Relaxed structures: HoIn3

Films of HoIn3 with (111) faces were cut to different thicknesses. Each has the bulk's composition, and bare surfaces. The in-plane lattice was held at the bulk's, and all atoms relaxed.

HoIn3 (Pm-3m), spin-polarized, relaxed in PBEsol (our DFT code):
{"group": "Pm-3m", "cell": {"a": 4.56}, "sites": [["Ho", "1a", 0, 0, 0], ["In", "3c", 0, 0.5, 0.5]]}

HoIn3 (Pm-3m), spin-polarized, relaxed in BEEF-vdW (VASP):
{"group": "Pm-3m", "cell": {"a": 4.713}, "sites": [["Ho", "1a", 0, 0, 0], ["In", "3c", 0, 0.5, 0.5]]}

HoIn3 (Pm-3m), spin-polarized, relaxed in r2SCAN (our DFT code):
{"group": "Pm-3m", "cell": {"a": 4.603}, "sites": [["Ho", "1a", 0, 0, 0], ["In", "3c", 0, 0.5, 0.5]]}

The (111) surface of HoIn3 (Pm-3m), 5.3 Å film, spin-polarized, relaxed in PBEsol (our DFT code):
8
Lattice="6.4493 0 0 -3.2246 5.5852 0 0 0 15.6326" pbc="T T F"
In 0 1.743 6.419
In -1.715 4.714 6.419
In 1.715 4.714 6.419
Ho 3.225 1.862 6.817
Ho 0 3.723 8.815
In 1.509 0.871 9.214
In 4.94 0.871 9.214
In 3.225 3.843 9.214

The (111) surface of HoIn3 (Pm-3m), 5.3 Å film, spin-polarized, relaxed in BEEF-vdW (VASP):
8
Lattice="6.6663 0 0 -3.3332 5.7732 0 0 0 15.6326" pbc="T T F"
In 0 1.804 6.366
In -1.771 4.871 6.366
In 1.771 4.871 6.366
Ho 3.333 1.924 6.751
Ho 0 3.849 8.881
In 1.562 0.902 9.267
In 5.104 0.902 9.267
In 3.333 3.969 9.267

The (111) surface of HoIn3 (Pm-3m), 5.3 Å film, spin-polarized, relaxed in r2SCAN (our DFT code):
8
Lattice="6.5102 0 0 -3.2551 5.638 0 0 0 15.6326" pbc="T T F"
In 0 1.746 6.403
In -1.743 4.765 6.403
In 1.743 4.765 6.403
Ho 3.255 1.879 6.811
Ho 0 3.759 8.821
In 1.512 0.873 9.229
In 4.998 0.873 9.229
In 3.255 3.892 9.229
